Computed properties of Y2Cu2Al (Cmmm)

Y2Cu2Al was derived from Y2Cu2Ga (Cmmm) by replacing Ga by Al.

VASP relaxed the cell in r2SCAN, with PBE PAW potentials (Al, Cu, Y_sv), a 500 eV cutoff, Gaussian smearing of 0.1 eV. That geometry also served for AM05 (VASP). A copy was also relaxed with PBEsol (GPAW) and the machine-learned potential SevenNet-0.

Computing times, on virtual CPUs of a shared Intel Xeon server
Method | k-points | One run
r2SCAN (VASP) | 10×10×12 | not given
PBEsol (GPAW) | 10×10×12 | 2.8 min on 6 CPUs
AM05 (VASP) | 10×10×12 | not given
SevenNet-0 | n/a | under 1 s on 1 CPU
One run is the wall time to compute the 5-atom cell from scratch, at fixed geometry with those k-points, plus any analysis of its bands, orbitals and charges, which differs between methods.

A machine-learned potential finds that this structure, once disturbed, distorts and gains at least 11 meV per atom. The density of states is a broadened average over interpolated bands, and can be 20% or more from the value at the Fermi level itself. The k-mesh alone can make changes of about 3% in the density of states, so its trend here is hardly resolved.

data_Y2Cu2Al
_symmetry_space_group_name_H-M 'Cmmm'
_symmetry_Int_Tables_number 65
_cell_length_a 4.138
_cell_length_b 13.599
_cell_length_c 3.594
_cell_angle_alpha 90
_cell_angle_beta 90
_cell_angle_gamma 90
loop_
_atom_site_label
_atom_site_fract_x
_atom_site_fract_y
_atom_site_fract_z
Cu1 0 0.3028 0.5
Al1 0 0.5 0.5
Y1 0 0.1275 0

At 0 K, SevenNet-0 finds it unstable, with imaginary vibration in a supercell of 80 atoms (down to 48i cm⁻¹).

Property | Method and value
Formation energy (eV/atom) | r2SCAN gives −0.373, PBEsol gives −0.360, SevenNet-0 gives −0.365
Volume per atom (Å³) | r2SCAN gives 20.23, PBEsol gives 19.67, SevenNet-0 gives 20.33
Bulk modulus (GPa) | SevenNet-0 gives 71
Density of states at E_F (states/eV per atom) | r2SCAN gives 0.62, PBEsol gives 0.74, AM05 gives 0.75

It has no band gap in r2SCAN. RPA@r2SCAN in the program VASP has no result, as it didn't converge within the allowed steps.